Computed properties of IrZn8 (I4/mmm)

The starting structure is a calculated one from the Alexandria database (agm003267092).

Method
The geometry is from r2SCAN (our DFT code, 500 eV cutoff) under symmetry constraints. Values from PBEsol (our DFT code) and the machine-learned potential PET-MAD-S 1.6 follow a separate relaxation.

Computing times, on virtual CPUs of a shared AMD EPYC server
Method | k-points | One run
r2SCAN (our DFT code) | 9×9×9 | 66 s on 1 CPU
r2SCAN (VASP) | 9×9×9 | not given
PBEsol (our DFT code) | 9×9×9 | 50 s on 1 CPU
HSE06 (our DFT code) | 9×9×9 | 41 s on 16 CPUs
HISS (our DFT code) | 9×9×9 | 34 s on 16 CPUs
PET-MAD-S 1.6 | n/a | under 1 s on 1 CPU
One run is the wall time to compute the 9-atom cell from scratch, at fixed geometry with those k-points, plus any analysis of its bands, orbitals and charges, which differs between methods.

The density of states is a broadened average over interpolated bands, and can be 20% or more from the value at the Fermi level itself.

Properties
Formation energy (eV/atom): r2SCAN gives −0.083, PBEsol gives −0.067, PET-MAD-S 1.6 gives −0.096
Volume per atom (Å³): r2SCAN gives 13.84, PBEsol gives 13.67, PET-MAD-S 1.6 gives 13.92
Bulk modulus (GPa): PBEsol gives 121, PET-MAD-S 1.6 gives 98
Density of states at E_F (states/eV per atom): r2SCAN gives 0.28, PBEsol gives 0.29
Highest phonon at Γ (cm⁻¹): PBEsol gives 197, PET-MAD-S 1.6 gives 191

It has no band gap in r2SCAN. It has none in HSE06 or HISS either.

Stability
At 0 K, PBEsol finds no imaginary vibration at the zone centre.

Structure
The crystal is tetragonal, I4/mmm (No. 139), with a = 8.169 Å, c = 3.734 Å. Its sites are Zn 8h (0.335, 0.335, 0), 8i (0, 0.332, 0); Ir 2a (0, 0, 0).